Relaxed structures: Al2Cu

The amount of Co in Al2Cu was varied, by putting it in place of one Cu atom in cells of 24 and 12 atoms. In each cell the atoms and the lattice relaxed.

Co substituting for Cu in Al2Cu (Fm-3m), 12.5% Co, relaxed in PBE (VASP):
{"group": "Fm-3m", "cell": {"a": 11.552}, "sites": [["Al", "32f", 0.121, 0.121, 0.379], ["Al", "32f", 0.1256, 0.1256, 0.1256], ["Co", "4b", 0, 0, 0.5], ["Cu", "4a", 0, 0, 0], ["Cu", "24d", 0, 0.25, 0.25]]}

Co substituting for Cu in Al2Cu (Fm-3m), 25% Co, relaxed in PBE (VASP):
{"group": "Pm-3m", "cell": {"a": 5.761}, "sites": [["Al", "8g", 0.2566, 0.2566, 0.2566], ["Co", "1b", 0.5, 0.5, 0.5], ["Cu", "3d", 0, 0, 0.5]]}
